Computed properties of GaYAs2 (P3m1)

GaYAs2 was modelled from GaAlN2 (P3m1; itself made from GaN by substitution) by replacing Al by Y, then replacing N by Sb, then replacing Sb by As.

Structure relaxed by PBE in the program VASP. Also run on that structure: the hybrid HSE06@PBE (GPAW). Relaxed separately: the machine-learned potential MACE-MPA-0.

Computing times, on virtual CPUs of a shared server
Method | k-points | One run
PBE (VASP) | 7×7×4 | not given
HSE06@PBE (GPAW) | 4×4×2 | 28 s on 1 CPU
MACE-MPA-0 | n/a | under 1 s on 1 CPU
One run is the wall time to compute the 4-atom cell from scratch, at fixed geometry with those k-points, plus any analysis of its bands, orbitals and charges, which differs between methods.

A machine-learned potential finds that this structure, once disturbed, distorts and gains at least 82 meV per atom.

The crystal is trigonal (P3m1). Its primitive cell in POSCAR format:
GaYAs2
1.0
4.291 0 0
-2.1455 3.7161 0
0 0 7.3069
As Y Ga
2 1 1
Direct
0 0 0.8464
0.6667 0.3333 0.3964
0.6667 0.3333 0.0022
0 0 0.5049

Y has 4 As at 2.73 to 2.88 Å; Ga has 4 As at 2.50 to 2.60 Å.

Property | Method and value
Band gap (eV) | PBE gives 0.25, HSE06@PBE gives 0.73
Formation energy (eV/atom) | PBE gives −0.553, MACE-MPA-0 gives −0.575
Volume per atom (Å³) | PBE gives 29.13, MACE-MPA-0 gives 28.71

At 0 K, MACE-MPA-0 finds almost no stiffness against one strain.